Crystal record: Pb3Ge2SSe4 (R3m)

This crystal was modelled from Pb3Sn2SSe4 (R3m; itself made from PbSe by substitution) by replacing Sn by Ge.

How was it computed?
The geometry is from r2SCAN (VASP, 500 eV cutoff) under symmetry constraints. Values from PBEsol (VASP) and the machine-learned potential PET-OMat-S follow a separate relaxation.

Computing times, on virtual CPUs of a shared Intel Xeon server
Method | k-points | One run
r2SCAN (VASP) | 9×9×9 | 4 min on 16 CPUs
PBEsol (VASP) | 9×9×9 | 3.9 min on 4 CPUs
PET-OMat-S | n/a | under 1 s on 1 CPU
One run is the wall time to compute the 10-atom cell from scratch, at fixed geometry with those k-points, plus any analysis of its bands, orbitals and charges, which differs between methods.

A machine-learned potential finds that this structure, once disturbed, distorts and gains at least 8 meV per atom. Spin-orbit coupling is left out of the properties listed below, though the crystal holds Pb. The formation energy's elemental references include the S8 molecule.

Where are the atoms?
The crystal is trigonal (R3m). Its primitive cell in fractional coordinates:
a, b, c = 4.156, 4.156, 17.792 Å; α, β, γ = 90°, 96.71°, 60°
S 0.6045 0.6977 0.9068
Se 0.7985 0.1008 0.6977
Se 0.9859 0.507 0.4789
Se 0.2003 0.8999 0.3004
Se 0.3872 0.3064 0.0808
Ge 0.003 0.9985 0.0045
Ge 0.6019 0.1991 0.4028
Pb 0.2136 0.3932 0.8204
Pb 0.4018 0.7991 0.6027
Pb 0.8033 0.5984 0.2049

What is known of its stability?
At 0 K, PET-OMat-S finds it unstable, with imaginary vibration in a supercell of 40 atoms (down to 27i cm⁻¹).

What does the calculation predict?
Property | r2SCAN | PBEsol | PET-OMat-S
Band gap (eV) | 0.66 | 0.09 | n/a
Formation energy (eV/atom) | −0.437 | −0.397 | −0.399
Volume per atom (Å³) | 26.37 | 25.01 | 26.87
Harmonic-mean electron mass (m_e) | 0.209 | n/a | n/a
Harmonic-mean hole mass (m_e) | 0.18 | n/a | n/a

In r2SCAN the gap is direct; the conduction edge is mainly Pb p and Ge p.